In2GaP2Sb (P3m1)

The starting structure is that of InP (F-43m), with 1/3 of the In replaced by Ga and 1/3 of the P replaced by Sb in one ordered arrangement.

Structure relaxed by PBEsol in the program VASP. Relaxed separately: the machine-learned potential PET-MAD-S 1.6+D3(BJ).

Computing times, on virtual CPUs of a shared server
Method | k-points | One run
PBEsol (VASP) | 7×7×1 | 3.6 min on 1 CPU
LAK (VASP) | 7×7×1 | 29 min on 1 CPU
HSE06 (VASP) | 4×4×1 | 23 min on 4 CPUs
PET-MAD-S 1.6+D3(BJ) | n/a | under 1 s on 1 CPU
One run is the wall time to compute the 12-atom cell from scratch, at fixed geometry with those k-points, plus any analysis of its bands, orbitals and charges, which differs between methods.

The formation energy's elemental references include orthorhombic P.

Property | Method and value
Formation energy (eV/atom) | PBEsol gives −0.145, PET-MAD-S 1.6+D3(BJ) gives −0.280
Volume per atom (Å³) | PBEsol gives 26.42, PET-MAD-S 1.6+D3(BJ) gives 26.25
Bulk modulus (GPa) | PBEsol gives 59, PET-MAD-S 1.6+D3(BJ) gives 61

It has no band gap in PBEsol.

At 0 K, PET-MAD-S 1.6+D3(BJ) finds no imaginary vibration in a supercell of 48 atoms.

The crystal is trigonal (P3m1). Its primitive cell in fractional coordinates:
a, b, c = 4.205, 4.205, 20.706 Å; α, β, γ = 90°, 90°, 120°
P 0 0 0.8865
P 0.3333 0.6667 0.5518
P 0.6667 0.3333 0.1951
P 0.3333 0.6667 0.0317
Ga 0 0 0.0007
Ga 0.3333 0.6667 0.6656
In 0.6667 0.3333 0.8472
In 0 0 0.5123
In 0.6667 0.3333 0.3167
In 0.3333 0.6667 0.1548
Sb 0.6667 0.3333 0.7111
Sb 0 0 0.3766